Orthorhombic Ag2SnSSe2 from first principles

The starting structure is a calculated one from the Alexandria database (agm004751325).

The geometry is from HSE06 (our DFT code, 420 eV cutoff) under symmetry constraints. Values from r2SCAN (our DFT code) and the machine-learned potential PET-MAD-S 1.6 follow a separate relaxation.

Computing times, on virtual CPUs of a shared AMD EPYC server
Method | k-points | One run
HSE06 (our DFT code) | 4×4×4 | 2.5 min on 4 CPUs
r2SCAN (our DFT code) | 4×4×4 | 2.4 min on 1 CPU
rMS-RPBEl (VASP) | 4×4×4 | not given
r2SCAN+rVV10 (our DFT code) | 4×4×4 | 72 s on 1 CPU
PET-MAD-S 1.6 | n/a | under 1 s on 1 CPU
One run is the wall time to compute the 12-atom cell from scratch, at fixed geometry with those k-points, plus any analysis of its bands, orbitals and charges, which differs between methods.

The formation energy's elemental references include the S8 molecule.

The crystal is orthorhombic (Cmc21). Its primitive cell in fractional coordinates:
a, b, c = 7.381, 7.381, 6.847 Å; α, β, γ = 90°, 90°, 60.03°
S 0.3514 0.6486 0.8507
S 0.6486 0.3514 0.3507
Se 0.0163 0.6539 0.3837
Se 0.9837 0.3461 0.8837
Se 0.3461 0.9837 0.3837
Se 0.6539 0.0163 0.8837
Ag 0.0089 0.6856 0.9983
Ag 0.9911 0.3144 0.4983
Ag 0.3144 0.9911 0.9983
Ag 0.6856 0.0089 0.4983
Sn 0.3353 0.6647 0.4828
Sn 0.6647 0.3353 0.9828

Property | Method and value
Band gap (eV) | HSE06 gives 0.89, r2SCAN gives 0.26
Formation energy (eV/atom) | HSE06 gives −0.322, r2SCAN gives −0.298, PET-MAD-S 1.6 gives −0.295
Volume per atom (Å³) | HSE06 gives 26.93, r2SCAN gives 26.60, PET-MAD-S 1.6 gives 26.52
Bulk modulus (GPa) | PET-MAD-S 1.6 gives 40
Shear modulus (GPa) | PET-MAD-S 1.6 gives 9

All-electron PBEsol in the program FLEUR disagrees on the band gap, giving 0.00 eV. Local-orbital LDA in the program SIESTA disagrees on the band gap, giving 0.00 eV.

At 0 K, PBEsol in our DFT code finds no imaginary vibration at the zone centre.